Relaxed structures: PdPtCo2Ge2

One point defect at a time was put into PdPtCo2Ge2: Ge-on-Co antisite; Co-on-Pd antisite; Co-on-Pt antisite. The perfect cell has 24 atoms. Its lattice was held, and the atoms relaxed.

PdPtCo2Ge2 (P4mm), spin-polarized, relaxed in r2SCAN+rVV10:
{"group": "P4mm", "cell": {"a": 3.605, "c": 6.215}, "sites": [["Co", "2c", 0, 0.5, 0.9997], ["Ge", "1a", 0, 0, 0.7531], ["Ge", "1b", 0.5, 0.5, 0.2461], ["Pd", "1a", 0, 0, 0.3619], ["Pt", "1b", 0.5, 0.5, 0.6421]]}

A neutral Ge-on-Co antisite in PdPtCo2Ge2 (P4mm), 24-atom cell, spin-polarized, relaxed in r2SCAN:
{"group": "Imm2", "cell": {"a": 7.243, "b": 7.243, "c": 12.458}, "sites": [["Co", "2a", 0, 0, 0.5012], ["Co", "2b", 0, 0.5, 0.0084], ["Co", "2b", 0, 0.5, 0.4948], ["Co", "8e", 0.2337, 0.2338, 0.9999], ["Ge", "2a", 0, 0, 0.9944], ["Ge", "4c", 0.2181, 0.5, 0.3649], ["Ge", "4c", 0.2293, 0.5, 0.8847], ["Ge", "4d", 0, 0.2669, 0.6163], ["Ge", "4d", 0, 0.2728, 0.1352], ["Pd", "4d", 0, 0.2165, 0.327], ["Pd", "4d", 0, 0.2375, 0.8151], ["Pt", "4c", 0.2276, 0, 0.672], ["Pt", "4c", 0.2447, 0, 0.1831]]}

A neutral Ge-on-Co antisite in PdPtCo2Ge2 (P4mm), 24-atom cell, spin-polarized, relaxed in PBEsol:
{"group": "Imm2", "cell": {"a": 7.194, "b": 7.194, "c": 12.309}, "sites": [["Co", "2a", 0, 0, 0.0073], ["Co", "2a", 0, 0, 0.4965], ["Co", "2b", 0, 0.5, 0.5007], ["Co", "8e", 0.2332, 0.2667, 0.9999], ["Ge", "2b", 0, 0.5, 0.994], ["Ge", "4c", 0.217, 0, 0.365], ["Ge", "4c", 0.2361, 0, 0.8859], ["Ge", "4d", 0, 0.2272, 0.135], ["Ge", "4d", 0, 0.2394, 0.6148], ["Pd", "4d", 0, 0.2569, 0.8157], ["Pd", "4d", 0, 0.2808, 0.3261], ["Pt", "4c", 0.2278, 0.5, 0.673], ["Pt", "4c", 0.2479, 0.5, 0.1827]]}

A neutral Ge-on-Co antisite in PdPtCo2Ge2 (P4mm), 24-atom cell, spin-polarized, relaxed in r2SCAN+rVV10:
{"group": "Imm2", "cell": {"a": 7.21, "b": 7.21, "c": 12.43}, "sites": [["Co", "2a", 0, 0, 0.0087], ["Co", "2a", 0, 0, 0.4947], ["Co", "2b", 0, 0.5, 0.501], ["Co", "8e", 0.2338, 0.2661, 0.9999], ["Ge", "2b", 0, 0.5, 0.9944], ["Ge", "4c", 0.2183, 0, 0.3647], ["Ge", "4c", 0.2292, 0, 0.8846], ["Ge", "4d", 0, 0.2276, 0.1354], ["Ge", "4d", 0, 0.2332, 0.6163], ["Pd", "4d", 0, 0.2626, 0.8151], ["Pd", "4d", 0, 0.2832, 0.3271], ["Pt", "4c", 0.2274, 0.5, 0.6719], ["Pt", "4c", 0.2446, 0.5, 0.1832]]}

A neutral Co-on-Pd antisite in PdPtCo2Ge2 (P4mm), 24-atom cell, spin-polarized, relaxed in r2SCAN:
{"group": "I4mm", "cell": {"a": 7.243, "c": 12.458}, "sites": [["Co", "2a", 0, 0, 0.3382], ["Co", "8d", 0, 0.2367, 0.0009], ["Co", "8d", 0, 0.2499, 0.4976], ["Ge", "2a", 0, 0, 0.1474], ["Ge", "2a", 0, 0, 0.6179], ["Ge", "4b", 0, 0.5, 0.1201], ["Ge", "8c", 0.2442, 0.2442, 0.3749], ["Pd", "2a", 0, 0, 0.8155], ["Pd", "4b", 0, 0.5, 0.3172], ["Pt", "8c", 0.2488, 0.2488, 0.677]]}

A neutral Co-on-Pd antisite in PdPtCo2Ge2 (P4mm), 24-atom cell, spin-polarized, relaxed in PBEsol:
{"group": "I4mm", "cell": {"a": 7.194, "c": 12.309}, "sites": [["Co", "2a", 0, 0, 0.3329], ["Co", "8d", 0, 0.2468, 0.0009], ["Co", "8d", 0, 0.2476, 0.4975], ["Ge", "2a", 0, 0, 0.1318], ["Ge", "2a", 0, 0, 0.6205], ["Ge", "4b", 0, 0.5, 0.1192], ["Ge", "8c", 0.2492, 0.2492, 0.3777], ["Pd", "2a", 0, 0, 0.8185], ["Pd", "4b", 0, 0.5, 0.3174], ["Pt", "8c", 0.2494, 0.2494, 0.6783]]}

A neutral Co-on-Pd antisite in PdPtCo2Ge2 (P4mm), 24-atom cell, spin-polarized, relaxed in r2SCAN+rVV10:
{"group": "I4mm", "cell": {"a": 7.21, "c": 12.43}, "sites": [["Co", "2a", 0, 0, 0.3378], ["Co", "8d", 0, 0.2369, 0.001], ["Co", "8d", 0, 0.2502, 0.4975], ["Ge", "2a", 0, 0, 0.1472], ["Ge", "2a", 0, 0, 0.6179], ["Ge", "4b", 0, 0.5, 0.1202], ["Ge", "8c", 0.2444, 0.2444, 0.3748], ["Pd", "2a", 0, 0, 0.8154], ["Pd", "4b", 0, 0.5, 0.3171], ["Pt", "8c", 0.2486, 0.2486, 0.6771]]}

A neutral Co-on-Pt antisite in PdPtCo2Ge2 (P4mm), 24-atom cell, spin-polarized, relaxed in r2SCAN:
{"group": "I4mm", "cell": {"a": 7.243, "c": 12.458}, "sites": [["Co", "2a", 0, 0, 0.413], ["Co", "8d", 0, 0.2362, 0.7488], ["Co", "8d", 0, 0.251, 0.2525], ["Ge", "2a", 0, 0, 0.133], ["Ge", "2a", 0, 0, 0.6036], ["Ge", "4b", 0, 0.5, 0.1302], ["Ge", "8c", 0.2441, 0.2441, 0.3751], ["Pd", "8c", 0.2489, 0.2489, 0.0711], ["Pt", "2a", 0, 0, 0.9325], ["Pt", "4b", 0, 0.5, 0.4313]]}

A neutral Co-on-Pt antisite in PdPtCo2Ge2 (P4mm), 24-atom cell, spin-polarized, relaxed in PBEsol:
{"group": "I4mm", "cell": {"a": 7.194, "c": 12.309}, "sites": [["Co", "2a", 0, 0, 0.4169], ["Co", "8d", 0, 0.247, 0.7494], ["Co", "8d", 0, 0.2481, 0.2525], ["Ge", "2a", 0, 0, 0.1302], ["Ge", "2a", 0, 0, 0.6198], ["Ge", "4b", 0, 0.5, 0.1307], ["Ge", "8c", 0.2488, 0.2488, 0.3721], ["Pd", "8c", 0.2497, 0.2497, 0.0699], ["Pt", "2a", 0, 0, 0.9296], ["Pt", "4b", 0, 0.5, 0.4307]]}

A neutral Co-on-Pt antisite in PdPtCo2Ge2 (P4mm), 24-atom cell, spin-polarized, relaxed in r2SCAN+rVV10:
{"group": "I4mm", "cell": {"a": 7.21, "c": 12.43}, "sites": [["Co", "2a", 0, 0, 0.4133], ["Co", "8d", 0, 0.2363, 0.7487], ["Co", "8d", 0, 0.2513, 0.2524], ["Ge", "2a", 0, 0, 0.1329], ["Ge", "2a", 0, 0, 0.6036], ["Ge", "4b", 0, 0.5, 0.1301], ["Ge", "8c", 0.2441, 0.2441, 0.3752], ["Pd", "8c", 0.2487, 0.2487, 0.0711], ["Pt", "2a", 0, 0, 0.9325], ["Pt", "4b", 0, 0.5, 0.4314]]}
